GeCdZn4O6 (R3)

This crystal was modelled from MgCdZn4O6 (R3; itself made from ZnO by substitution) by replacing Mg by Ge.

How was it computed?
LDA: plane-wave DFT (VASP), gave the structure
CHGNet 0.3.0: machine-learned potential, relaxed for itself

Computing times, on virtual CPUs of a shared server
Method | k-points | One run
LDA (VASP) | 7×7×7 | 2.8 min on 4 CPUs
CHGNet 0.3.0 | n/a | under 1 s on 1 CPU
One run is the wall time to compute the 12-atom cell from scratch, at fixed geometry with those k-points, plus any analysis of its bands, orbitals and charges, which differs between methods.

An atom moved by 0.9 Å as the cell relaxed, so its bonds may not be those that it was built with.

Where are the atoms?
The crystal is trigonal (R3). Its primitive cell in extended XYZ format, in Å:
12
Lattice="2.7794 -1.6047 -5.4938 -2.7794 -1.6047 -5.4938 0 3.2094 -5.4938" pbc="T T T"
O 0.543 -1.532 -11.795
O 0 0 -14.523
O 1.055 1.236 -11.795
O 0 0 -7.965
O -1.598 0.295 -11.795
O 0 0 -3.521
Ge 0 0 -10.879
Zn -1.902 0.001 -8.285
Zn 0 0 -16.459
Zn 0.95 -1.648 -8.285
Zn 0.952 1.647 -8.285
Cd 0 0 -5.729

Zn has 4 O at 1.93 to 2.01 Å; Cd has 5 O at 2.21 to 2.31 Å; Ge has 3 O at 1.87 Å.

What is known of its stability?
At 0 K, CHGNet 0.3.0 finds no imaginary vibration at the zone centre.

What does the calculation predict?
Property | LDA | CHGNet 0.3.0
Band gap (eV) | 1.96 | n/a
Formation energy (eV/atom) | −1.576 | n/a
Volume per atom (Å³) | 12.25 | 13.31
Bulk modulus (GPa) | n/a | 85
Harmonic-mean hole mass (m_e) | 0.95 | n/a

In LDA the gap is indirect; the valence edge is mainly O p.